Relaxed structures: YTlSSe

Films of YTlSSe with (11-20) faces were cut to different thicknesses. Each has the bulk's composition, and bare surfaces. The in-plane lattice was held at the bulk's, and all atoms relaxed.

YTlSSe (P63mc), relaxed in PBEsol:
{"group": "P6_3mc", "cell": {"a": 4.023, "c": 15.061}, "sites": [["S", "2b", "1/3", "2/3", 0.6495], ["Se", "2b", "1/3", "2/3", 0.3537], ["Tl", "2b", "1/3", "2/3", 0.9994], ["Y", "2a", 0, 0, 0.2437]]}

The (11-20) surface of YTlSSe (P63mc), 4.0 Å film, relaxed in HSE06:
16
Lattice="15.3516 0 0 0 7.0774 0 0 0 15.0115" pbc="T T F"
Tl 0.042 0.634 6.342
Se 9.866 1.72 6.328
Se 2.19 5.358 6.328
Tl 7.717 6.443 6.342
S 5.456 1.463 6.521
S 13.132 5.614 6.521
Y 3.883 3.397 7.228
Y 11.559 3.68 7.228
Y 11.559 0.142 7.783
Y 3.883 6.936 7.783
S 13.132 2.076 8.49
S 5.456 5.002 8.49
Se 2.19 1.819 8.683
Tl 7.717 2.905 8.67
Tl 0.042 4.173 8.67
Se 9.866 5.258 8.683

The (11-20) surface of YTlSSe (P63mc), 4.0 Å film, relaxed in PBEsol:
16
Lattice="15.0612 0 0 0 6.9681 0 0 0 15.0115" pbc="T T F"
Tl 0.023 0.765 6.426
Se 9.653 1.607 6.351
Se 2.122 5.361 6.351
Tl 7.554 6.203 6.426
S 5.398 1.399 6.561
S 12.928 5.569 6.561
Y 3.809 3.359 7.139
Y 11.34 3.609 7.139
Y 11.34 0.125 7.873
Y 3.809 6.843 7.873
S 12.928 2.085 8.45
S 5.398 4.883 8.45
Tl 7.554 2.719 8.585
Tl 0.023 4.249 8.585
Se 2.122 1.877 8.66
Se 9.653 5.091 8.66

The (11-20) surface of YTlSSe (P63mc), 4.0 Å film, relaxed in r2SCAN:
16
Lattice="15.321 0 0 0 7.0748 0 0 0 15.0115" pbc="T T F"
Se 9.838 1.685 6.333
Se 2.178 5.39 6.333
Tl 0.028 0.703 6.375
Tl 7.689 6.372 6.375
S 5.466 1.46 6.532
S 13.126 5.615 6.532
Y 3.875 3.41 7.203
Y 11.536 3.665 7.203
Y 11.536 0.128 7.809
Y 3.875 6.947 7.809
S 13.126 2.077 8.479
S 5.466 4.997 8.479
Tl 7.689 2.835 8.637
Tl 0.028 4.24 8.637
Se 2.178 1.853 8.678
Se 9.838 5.222 8.678

The (11-20) surface of YTlSSe (P63mc), 6.0 Å film, relaxed in HSE06:
24
Lattice="15.3516 0 0 0 7.0774 0 0 0 17.0231" pbc="T T F"
Tl -0.001 0.289 5.759
Tl 7.675 6.788 5.759
Se 10.056 1.464 6.337
Se 2.381 5.614 6.337
S 5.316 1.217 6.524
S 12.991 5.861 6.524
Y 3.885 3.367 6.735
Y 11.561 3.711 6.735
Y 11.606 0.136 8.512
Se 2.167 2.141 8.512
Tl 7.786 2.451 8.512
S 13.02 2.471 8.512
Tl 0.11 4.626 8.512
S 5.344 4.606 8.512
Se 9.843 4.936 8.512
Y 3.93 6.942 8.512
Y 3.885 3.367 10.288
Y 11.561 3.711 10.288
S 5.316 1.217 10.499
S 12.991 5.861 10.499
Se 10.056 1.464 10.686
Se 2.381 5.614 10.686
Tl -0.001 0.289 11.264
Tl 7.675 6.788 11.264

The (11-20) surface of YTlSSe (P63mc), 6.0 Å film, relaxed in PBEsol:
24
Lattice="15.0612 0 0 0 6.9681 0 0 0 17.0231" pbc="T T F"
Tl 0.029 0.456 6.038
Tl 7.56 6.512 6.038
Se 9.84 1.416 6.371
Se 2.309 5.552 6.371
S 5.249 1.184 6.563
S 12.78 5.784 6.563
Y 3.811 3.316 6.739
Y 11.342 3.652 6.739
Y 11.375 0.136 8.512
Se 2.08 2.125 8.512
Tl 7.585 2.384 8.512
S 12.809 2.443 8.512
S 5.279 4.525 8.512
Tl 0.054 4.584 8.512
Se 9.61 4.843 8.512
Y 3.845 6.832 8.512
Y 3.811 3.316 10.284
Y 11.342 3.652 10.284
S 5.249 1.184 10.46
S 12.78 5.784 10.46
Se 9.84 1.416 10.652
Se 2.309 5.552 10.652
Tl 0.029 0.456 10.985
Tl 7.56 6.512 10.985

The (11-20) surface of YTlSSe (P63mc), 6.0 Å film, relaxed in r2SCAN:
24
Lattice="15.321 0 0 0 7.0748 0 0 0 17.0231" pbc="T T F"
Tl 0.011 0.393 5.93
Tl 7.672 6.682 5.93
Se 10.028 1.439 6.341
Se 2.367 5.636 6.341
S 5.321 1.229 6.533
S 12.982 5.846 6.533
Y 3.879 3.385 6.725
Y 11.54 3.69 6.725
Y 11.576 0.12 8.512
Se 2.152 2.16 8.512
Tl 7.726 2.438 8.512
S 13.012 2.453 8.512
Tl 0.066 4.637 8.512
S 5.351 4.621 8.512
Se 9.813 4.915 8.512
Y 3.915 6.955 8.512
Y 3.879 3.385 10.298
Y 11.54 3.69 10.298
S 5.321 1.229 10.49
S 12.982 5.846 10.49
Se 10.028 1.439 10.682
Se 2.367 5.636 10.682
Tl 0.011 0.393 11.093
Tl 7.672 6.682 11.093

The (11-20) surface of YTlSSe (P63mc), 8.0 Å film, relaxed in HSE06:
32
Lattice="15.3516 0 0 0 7.0774 0 0 0 19.0346" pbc="T T F"
Tl 0.07 0.473 5.964
Tl 7.746 6.604 5.964
Se 10.043 1.458 6.284
Se 2.367 5.62 6.284
S 5.365 1.272 6.506
S 13.041 5.805 6.506
Y 3.908 3.414 6.854
Y 11.583 3.663 6.854
Y 11.58 0.107 8.308
Tl 7.684 2.506 8.338
Tl 0.009 4.571 8.338
Y 3.904 6.97 8.308
Se 2.199 2.179 8.522
Se 9.875 4.899 8.522
S 12.996 2.42 8.595
S 5.32 4.657 8.595
S 5.32 1.118 10.439
S 12.996 5.959 10.439
Se 9.875 1.36 10.513
Se 2.199 5.717 10.513
Tl 0.009 1.033 10.697
Y 3.904 3.432 10.727
Y 11.58 3.646 10.727
Tl 7.684 6.045 10.697
Y 11.583 0.125 12.18
Y 3.908 6.953 12.18
S 13.041 2.266 12.528
S 5.365 4.811 12.528
Se 2.367 2.081 12.751
Se 10.043 4.996 12.751
Tl 7.746 3.065 13.071
Tl 0.07 4.012 13.071

The (11-20) surface of YTlSSe (P63mc), 8.0 Å film, relaxed in PBEsol:
32
Lattice="15.0612 0 0 0 6.9681 0 0 0 19.0346" pbc="T T F"
Tl 0.046 0.627 6.262
Tl 7.577 6.341 6.262
Se 9.802 1.379 6.368
Se 2.271 5.589 6.368
S 5.301 1.269 6.558
S 12.832 5.699 6.558
Y 3.843 3.403 6.853
Y 11.373 3.565 6.853
Y 11.368 0.07 8.339
Y 3.837 6.898 8.339
Tl 7.522 2.43 8.377
Tl 15.052 4.538 8.377
Se 2.141 2.196 8.532
Se 9.672 4.772 8.532
S 12.803 2.357 8.589
S 5.272 4.611 8.589
S 5.272 1.127 10.445
S 12.803 5.841 10.445
Se 9.672 1.288 10.503
Se 2.141 5.68 10.503
Tl 15.052 1.054 10.658
Y 3.837 3.414 10.695
Y 11.368 3.554 10.695
Tl 7.522 5.914 10.658
Y 11.373 0.081 12.181
Y 3.843 6.887 12.181
S 12.832 2.215 12.477
S 5.301 4.753 12.477
Se 2.271 2.105 12.667
Se 9.802 4.863 12.667
Tl 7.577 2.857 12.773
Tl 0.046 4.112 12.773

The (11-20) surface of YTlSSe (P63mc), 8.0 Å film, relaxed in r2SCAN:
32
Lattice="15.321 0 0 0 7.0748 0 0 0 19.0346" pbc="T T F"
Tl 0.056 0.551 6.1
Tl 7.717 6.524 6.1
Se 10 1.425 6.306
Se 2.339 5.65 6.306
S 5.372 1.288 6.515
S 13.033 5.787 6.515
Y 3.904 3.44 6.833
Y 11.564 3.635 6.833
Y 11.56 0.083 8.308
Y 3.899 6.991 8.308
Tl 7.656 2.487 8.366
Tl 15.317 4.588 8.366
Se 2.199 2.206 8.515
Se 9.859 4.869 8.515
S 12.99 2.398 8.581
S 5.33 4.677 8.581
S 5.33 1.139 10.454
Se 9.859 1.331 10.519
Se 2.199 5.744 10.519
S 12.99 5.936 10.454
Tl 15.317 1.05 10.669
Y 3.899 3.454 10.726
Y 11.56 3.621 10.726
Tl 7.656 6.024 10.669
Y 11.564 0.097 12.202
Y 3.904 6.978 12.202
S 13.033 2.249 12.52
S 5.372 4.825 12.52
Se 2.339 2.113 12.728
Se 10 4.962 12.728
Tl 7.717 2.986 12.935
Tl 0.056 4.088 12.935

The (11-20) surface of YTlSSe (P63mc), 10.1 Å film, relaxed in HSE06:
40
Lattice="15.3516 0 0 0 7.0774 0 0 0 21.0461" pbc="T T F"
Tl 0.015 0.348 5.738
Tl 7.69 6.73 5.738
Se 10.05 1.428 6.285
Se 2.375 5.65 6.285
S 5.378 1.289 6.508
S 13.054 5.789 6.508
Y 3.926 3.437 6.773
Y 11.602 3.64 6.773
Y 11.594 0.079 8.402
Tl 7.753 2.424 8.396
Tl 0.078 4.654 8.396
Y 3.919 6.998 8.402
Se 2.2 2.222 8.459
S 13.024 2.414 8.539
S 5.348 4.664 8.539
Se 9.876 4.855 8.459
Tl 15.298 1.016 10.523
S 5.254 1.091 10.523
Se 9.973 1.244 10.523
Y 3.881 3.44 10.523
Y 11.557 3.638 10.523
Se 2.297 5.833 10.523
S 12.93 5.986 10.523
Tl 7.622 6.061 10.523
S 13.024 2.414 12.507
S 5.348 4.664 12.507
Y 11.594 0.079 12.645
Se 2.2 2.222 12.587
Se 9.876 4.855 12.587
Y 3.919 6.998 12.645
Tl 7.753 2.424 12.65
Tl 0.078 4.654 12.65
Y 3.926 3.437 14.273
Y 11.602 3.64 14.273
S 5.378 1.289 14.538
S 13.054 5.789 14.538
Se 10.05 1.428 14.761
Se 2.375 5.65 14.761
Tl 0.015 0.348 15.308
Tl 7.69 6.73 15.308

The (11-20) surface of YTlSSe (P63mc), 10.1 Å film, relaxed in PBEsol:
40
Lattice="15.0612 0 0 0 6.9681 0 0 0 21.0461" pbc="T T F"
Tl 0.032 0.539 6.106
Tl 7.562 6.429 6.106
Se 9.827 1.365 6.368
Se 2.296 5.603 6.368
S 5.307 1.271 6.573
S 12.838 5.697 6.573
Y 3.855 3.407 6.799
Y 11.386 3.562 6.799
Y 11.376 0.06 8.432
Y 3.846 6.908 8.432
Se 2.126 2.216 8.489
Tl 7.562 2.36 8.457
Tl 0.032 4.608 8.457
Se 9.656 4.752 8.489
S 12.824 2.365 8.561
S 5.293 4.603 8.561
Tl 14.999 1.023 10.523
S 5.207 1.095 10.523
Se 9.758 1.202 10.523
Y 3.814 3.409 10.523
Y 11.344 3.559 10.523
Se 2.227 5.766 10.523
Tl 7.469 5.945 10.523
S 12.737 5.873 10.523
S 12.824 2.365 12.486
S 5.293 4.603 12.486
Y 11.376 0.06 12.614
Se 2.126 2.216 12.557
Tl 7.562 2.36 12.589
Tl 0.032 4.608 12.589
Se 9.656 4.752 12.557
Y 3.846 6.908 12.614
Y 3.855 3.407 14.248
Y 11.386 3.562 14.248
S 5.307 1.271 14.473
S 12.838 5.697 14.473
Se 9.827 1.365 14.679
Se 2.296 5.603 14.679
Tl 0.032 0.539 14.94
Tl 7.562 6.429 14.94

The (11-20) surface of YTlSSe (P63mc), 10.1 Å film, relaxed in r2SCAN:
40
Lattice="15.321 0 0 0 7.0748 0 0 0 21.0461" pbc="T T F"
Tl 0.028 0.463 5.936
Tl 7.688 6.612 5.936
Se 10.016 1.403 6.301
Se 2.356 5.672 6.301
S 5.383 1.299 6.519
S 13.044 5.776 6.519
Y 3.919 3.454 6.758
Y 11.58 3.621 6.758
Y 11.57 0.064 8.397
Tl 7.703 2.41 8.429
Tl 0.043 4.665 8.429
Y 3.909 7.011 8.397
Se 2.189 2.239 8.457
S 13.016 2.4 8.533
S 5.355 4.675 8.533
Se 9.849 4.836 8.457
Tl 15.265 1.025 10.523
S 5.262 1.11 10.523
Se 9.954 1.228 10.523
Y 3.875 3.456 10.523
Y 11.535 3.619 10.523
Se 2.294 5.846 10.523
Tl 7.604 6.049 10.523
S 12.923 5.965 10.523
S 13.016 2.4 12.513
S 5.355 4.675 12.513
Y 11.57 0.064 12.65
Se 2.189 2.239 12.59
Tl 7.703 2.41 12.617
Tl 0.043 4.665 12.617
Se 9.849 4.836 12.59
Y 3.909 7.011 12.65
Y 3.919 3.454 14.288
Y 11.58 3.621 14.288
S 5.383 1.299 14.527
S 13.044 5.776 14.527
Se 10.016 1.403 14.745
Se 2.356 5.672 14.745
Tl 0.028 0.463 15.11
Tl 7.688 6.612 15.11
